Relaxed structures: AgCu2Sn

In AgCu2Sn, every Sn atom was replaced by Al, In or Sb. Each began in the structure of AgCu2Sn, and the atoms and the lattice relaxed within its symmetry.

AgCu2Sn (F-43m), unstable to distortion according to a learned potential, relaxed in r2SCAN (VASP):
{"group": "F-43m", "cell": {"a": 6.332}, "sites": [["Ag", "4d", 0.25, 0.25, 0.75], ["Cu", "4b", 0, 0, 0.5], ["Cu", "4c", 0.25, 0.25, 0.25], ["Sn", "4a", 0, 0, 0]]}

AgCu2Sn (F-43m), unstable to distortion according to a learned potential, relaxed in LDA (VASP):
{"group": "F-43m", "cell": {"a": 6.218}, "sites": [["Ag", "4d", 0.25, 0.25, 0.75], ["Cu", "4b", 0, 0, 0.5], ["Cu", "4c", 0.25, 0.25, 0.25], ["Sn", "4a", 0, 0, 0]]}

AgCu2Sn (F-43m), unstable to distortion according to a learned potential, relaxed in rev-vdW-DF2 (CP2K):
{"group": "F-43m", "cell": {"a": 6.456}, "sites": [["Ag", "4d", 0.25, 0.25, 0.75], ["Cu", "4b", 0, 0, 0.5], ["Cu", "4c", 0.25, 0.25, 0.25], ["Sn", "4a", 0, 0, 0]]}

AgCu2Al (F-43m), unstable to distortion according to a learned potential, relaxed in r2SCAN (VASP):
{"group": "F-43m", "cell": {"a": 6.022}, "sites": [["Ag", "4d", 0.25, 0.25, 0.75], ["Al", "4a", 0, 0, 0], ["Cu", "4b", 0, 0, 0.5], ["Cu", "4c", 0.25, 0.25, 0.25]]}

AgCu2Al (F-43m), unstable to distortion according to a learned potential, relaxed in LDA (VASP):
{"group": "F-43m", "cell": {"a": 5.936}, "sites": [["Ag", "4d", 0.25, 0.25, 0.75], ["Al", "4a", 0, 0, 0], ["Cu", "4b", 0, 0, 0.5], ["Cu", "4c", 0.25, 0.25, 0.25]]}

AgCu2Al (F-43m), unstable to distortion according to a learned potential, relaxed in rev-vdW-DF2 (CP2K):
{"group": "F-43m", "cell": {"a": 6.097}, "sites": [["Ag", "4d", 0.25, 0.25, 0.75], ["Al", "4a", 0, 0, 0], ["Cu", "4b", 0, 0, 0.5], ["Cu", "4c", 0.25, 0.25, 0.25]]}

AgCu2In (F-43m), unstable to distortion according to a learned potential, relaxed in LDA (VASP):
{"group": "F-43m", "cell": {"a": 6.166}, "sites": [["Ag", "4d", 0.25, 0.25, 0.75], ["Cu", "4b", 0, 0, 0.5], ["Cu", "4c", 0.25, 0.25, 0.25], ["In", "4a", 0, 0, 0]]}

AgCu2In (F-43m), unstable to distortion according to a learned potential, relaxed in rev-vdW-DF2 (CP2K):
{"group": "F-43m", "cell": {"a": 6.357}, "sites": [["Ag", "4d", 0.25, 0.25, 0.75], ["Cu", "4b", 0, 0, 0.5], ["Cu", "4c", 0.25, 0.25, 0.25], ["In", "4a", 0, 0, 0]]}

AgCu2Sb (F-43m), unstable to distortion according to a learned potential, relaxed in PBEsol (GPAW):
{"group": "F-43m", "cell": {"a": 6.374}, "sites": [["Ag", "4d", 0.25, 0.25, 0.75], ["Cu", "4b", 0, 0, 0.5], ["Cu", "4c", 0.25, 0.25, 0.25], ["Sb", "4a", 0, 0, 0]]}

AgCu2Sb (F-43m), unstable to distortion according to a learned potential, relaxed in LDA (VASP):
{"group": "F-43m", "cell": {"a": 6.308}, "sites": [["Ag", "4d", 0.25, 0.25, 0.75], ["Cu", "4b", 0, 0, 0.5], ["Cu", "4c", 0.25, 0.25, 0.25], ["Sb", "4a", 0, 0, 0]]}

AgCu2Sb (F-43m), unstable to distortion according to a learned potential, relaxed in rev-vdW-DF2 (CP2K):
{"group": "F-43m", "cell": {"a": 6.536}, "sites": [["Ag", "4d", 0.25, 0.25, 0.75], ["Cu", "4b", 0, 0, 0.5], ["Cu", "4c", 0.25, 0.25, 0.25], ["Sb", "4a", 0, 0, 0]]}

AgCu2Al (F-43m), held on the lattice of AgCu2Sn, relaxed in r2SCAN (VASP):
{"group": "F-43m", "cell": {"a": 6.332}, "sites": [["Ag", "4d", 0.25, 0.25, 0.75], ["Al", "4a", 0, 0, 0], ["Cu", "4b", 0, 0, 0.5], ["Cu", "4c", 0.25, 0.25, 0.25]]}

AgCu2Al (F-43m), held on the lattice of AgCu2Sn, relaxed in PBEsol (GPAW):
{"group": "F-43m", "cell": {"a": 6.289}, "sites": [["Ag", "4d", 0.25, 0.25, 0.75], ["Al", "4a", 0, 0, 0], ["Cu", "4b", 0, 0, 0.5], ["Cu", "4c", 0.25, 0.25, 0.25]]}

AgCu2Al (F-43m), held on the lattice of AgCu2Sn, relaxed in LDA (VASP):
{"group": "F-43m", "cell": {"a": 6.218}, "sites": [["Ag", "4d", 0.25, 0.25, 0.75], ["Al", "4a", 0, 0, 0], ["Cu", "4b", 0, 0, 0.5], ["Cu", "4c", 0.25, 0.25, 0.25]]}

AgCu2Al (F-43m), held on the lattice of AgCu2Sn, relaxed in rev-vdW-DF2 (CP2K):
{"group": "F-43m", "cell": {"a": 6.456}, "sites": [["Ag", "4d", 0.25, 0.25, 0.75], ["Al", "4a", 0, 0, 0], ["Cu", "4b", 0, 0, 0.5], ["Cu", "4c", 0.25, 0.25, 0.25]]}
